Relaxed structures: LiScTaS4

The amount of Cl in LiScTaS4 was varied, by putting it in place of one S atom (5-fold site) in cells of 28, 14 and 7 atoms. In each cell the atoms and the lattice relaxed.

LiScTaS4 (P2/m), relaxed in PBE (SIESTA):
{"group": "P2/m", "cell": {"a": 6.151, "b": 3.519, "c": 6.485, "beta": 106.38}, "sites": [["Li", "1g", 0.5, 0, 0.5], ["S", "2m", 0.2468, 0, 0.7631], ["S", "2n", 0.2316, 0.5, 0.2404], ["Sc", "1e", 0.5, 0.5, 0], ["Ta", "1a", 0, 0, 0]]}

Cl substituting for S (5-fold site) in LiScTaS4 (P2/m), 6.25% Cl, relaxed in PBEsol (Quantum ESPRESSO):
28
Lattice="4.2085 0 6.1698 -6.0981 7.0152 -0.1143 -6.0981 -7.0152 -0.1143" pbc="T T T"
Sc -9.148 1.754 -0.154
Ta -6.037 -3.206 -0.053
Ta -6.111 -0.222 -0.115
Ta -6.111 3.73 -0.115
Ta -6.037 6.714 -0.053
Sc -3.149 1.754 -0.034
S -5.193 -5.261 1.287
S -8.044 -3.525 1.263
S -8.061 -0.021 1.308
S -5.209 1.754 1.296
S -8.061 3.529 1.308
S -1.946 0.017 1.377
S -5.049 -1.696 1.51
S -5.049 5.203 1.51
Li -4.094 -6.973 2.854
Li -4.094 -3.55 2.854
Li -3.945 0.186 3.017
Li -3.945 3.322 3.017
S -2.892 -1.775 4.46
S -6.044 -0.013 4.538
S -2.892 5.282 4.46
Cl -2.816 -5.261 4.622
S 0.075 0.001 4.639
S 0.075 3.507 4.639
S 0.054 -3.494 4.652
S -2.802 1.754 4.668
Sc -4.912 -1.774 5.983
Sc 1.186 -1.734 6.098

Cl substituting for S (5-fold site) in LiScTaS4 (P2/m), 6.25% Cl, relaxed in PBE (SIESTA):
28
Lattice="4.2536 0 6.2945 -6.1808 7.1058 -0.1049 -6.1808 -7.1058 -0.1049" pbc="T T T"
Ta -6.194 -0.23 -0.097
Sc -9.274 1.776 -0.136
Ta -6.194 3.782 -0.097
Ta -6.116 -3.228 -0.038
Sc -3.199 1.776 -0.038
Ta -6.116 6.781 -0.038
S -5.256 -5.329 1.31
S -8.141 -3.574 1.264
S -8.161 -0.023 1.323
S -5.261 1.776 1.328
S -8.161 3.576 1.323
S -1.961 0.021 1.369
S -5.115 -1.719 1.537
S -5.115 5.272 1.537
Li -4.146 -7.043 2.943
Li -4.146 -3.616 2.943
Li -4.001 0.197 3.084
Li -4.001 3.356 3.084
S -2.939 -1.791 4.587
S -2.939 5.344 4.587
Cl -2.909 -5.329 4.678
S -6.151 -0.014 4.681
S 0.03 -3.539 4.785
S 0.051 -0.004 4.77
S -2.862 1.776 4.793
S 0.051 3.557 4.77
Sc -4.988 -1.796 6.121
Sc 1.193 -1.756 6.226

Cl substituting for S (5-fold site) in LiScTaS4 (P2/m), 12.5% Cl, relaxed in PBEsol (Quantum ESPRESSO):
14
Lattice="0 -7.0489 0 6.0038 -3.5245 1.1462 -0.8415 3.5245 6.4893" pbc="T T T"
Ta 0.144 -3.22 0.151
Ta 0.144 -0.305 0.151
Sc 3.12 -5.287 0.622
Sc 3.209 -8.811 0.665
S 0.78 -5.287 1.599
S 0.92 -1.762 1.908
S 3.956 -7.02 2.298
S 3.956 -3.554 2.298
Li 1.683 -3.7 3.172
Li 1.683 0.176 3.172
S 1.48 -3.574 5.538
S 1.48 0.049 5.538
S 4.573 -1.762 6.009
Cl 4.688 -5.287 6.205

Cl substituting for S (5-fold site) in LiScTaS4 (P2/m), 12.5% Cl, relaxed in PBE (SIESTA):
14
Lattice="0 -7.1478 0 6.083 -3.5739 1.1636 -0.8551 3.5739 6.6012" pbc="T T T"
Ta 0.147 -3.248 0.154
Ta 0.147 -0.326 0.154
Sc 3.151 -5.361 0.629
Sc 3.265 -8.935 0.667
S 0.798 -5.361 1.617
S 0.944 -1.787 1.924
S 4.018 -7.117 2.31
S 4.018 -3.605 2.31
Li 1.693 -3.76 3.247
Li 1.693 0.186 3.247
S 1.488 -3.626 5.654
S 1.488 0.052 5.654
S 4.633 -1.787 6.128
Cl 4.739 -5.361 6.291

Cl substituting for S (5-fold site) in LiScTaS4 (P2/m), 25% Cl, relaxed in PBEsol (Quantum ESPRESSO):
7
Lattice="0 -3.4358 0 -5.9907 0 -1.1452 0.8516 0 -6.6196" pbc="T T T"
Ta -4.956 0 -7.571
Sc -2.037 -1.718 -7.127
S -4.328 -1.718 -5.95
S -1.197 0 -5.467
Li -3.365 0 -4.512
S -3.692 0 -2.159
Cl -0.556 -1.718 -1.583

Cl substituting for S (5-fold site) in LiScTaS4 (P2/m), 25% Cl, relaxed in PBE (SIESTA):
7
Lattice="0 -3.4897 0 -6.0782 0 -1.1684 0.8567 0 -6.7152" pbc="T T T"
Ta -5.033 0 -7.677
Sc -2.07 -1.745 -7.238
S -4.39 -1.745 -6.058
S -1.214 0 -5.569
Li -3.426 0 -4.564
S -3.757 0 -2.174
Cl -0.567 -1.745 -1.612
